Relaxed structures: AlTaO4

Biaxial strain was applied to AlTaO4 in the (001) plane. Positive strain is tensile. The atoms and the rest of the lattice relaxed, so that the only stress is the imposed one.

AlTaO4 (I41md), -1.5% biaxial strain in the (001) plane, relaxed in PBE (VASP):
{"group": "I4_1md", "cell": {"a": 6.436, "c": 6.019}, "sites": [["Al", "4a", 0, 0, 0.252], ["O", "8b", 0, 0.2992, 0.2529], ["O", "8b", 0, 0.3067, 0.7395], ["Ta", "4a", 0, 0, 0.7632]]}

AlTaO4 (I41md), +1.5% biaxial strain in the (001) plane, relaxed in PBE (VASP):
{"group": "I4_1md", "cell": {"a": 6.632, "c": 5.908}, "sites": [["Al", "4a", 0, 0, 0.2523], ["O", "8b", 0, 0.3019, 0.2526], ["O", "8b", 0, 0.3058, 0.7406], ["Ta", "4a", 0, 0, 0.7613]]}

AlTaO4 (I41md), +3% biaxial strain in the (001) plane, relaxed in PBE (VASP):
{"group": "I4_1md", "cell": {"a": 6.73, "c": 5.862}, "sites": [["Al", "4a", 0, 0, 0.2521], ["O", "8b", 0, 0.3041, 0.2529], ["O", "8b", 0, 0.3059, 0.741], ["Ta", "4a", 0, 0, 0.7601]]}

AlTaO4 (I41md), +3% biaxial strain in the (001) plane, other dimensions held, relaxed in PBE (VASP):
{"group": "I4_1md", "cell": {"a": 6.73, "c": 5.96}, "sites": [["Al", "4a", 0, 0, 0.2527], ["O", "8b", 0, 0.3044, 0.2514], ["O", "8b", 0, 0.3065, 0.7418], ["Ta", "4a", 0, 0, 0.7609]]}
